Relaxed structures: LiAuO

Hydrostatic pressure was applied to LiAuO. The atoms and the lattice relaxed at each pressure.

LiAuO (Fddd), at 5 GPa, relaxed in PBE:
{"group": "Fddd", "origin": 2, "cell": {"a": 7.599, "b": 8.188, "c": 9.632}, "sites": [["Au", "16d", 0, 0, 0.5], ["Li", "16g", 0.125, 0.125, 0.2542], ["O", "16e", 0.0705, 0.375, 0.375]]}

LiAuO (Fddd), at 10 GPa, relaxed in PBE:
{"group": "Fddd", "origin": 2, "cell": {"a": 7.63, "b": 7.876, "c": 9.478}, "sites": [["Au", "16d", 0, 0, 0.5], ["Li", "16g", 0.125, 0.125, 0.2554], ["O", "16e", 0.0664, 0.375, 0.375]]}

LiAuO (Fddd), at 15 GPa, relaxed in PBE:
{"group": "Fddd", "origin": 2, "cell": {"a": 7.62, "b": 7.662, "c": 9.343}, "sites": [["Au", "16c", 0, 0, 0], ["Li", "16g", 0.125, 0.125, 0.4937], ["O", "16f", 0.125, 0.313, 0.625]]}

LiAuO (Fddd), at 20 GPa, relaxed in PBE:
{"group": "Fddd", "origin": 2, "cell": {"a": 7.417, "b": 7.687, "c": 9.223}, "sites": [["Au", "16c", 0, 0, 0], ["Li", "16g", 0.125, 0.125, 0.4929], ["O", "16f", 0.125, 0.3103, 0.625]]}
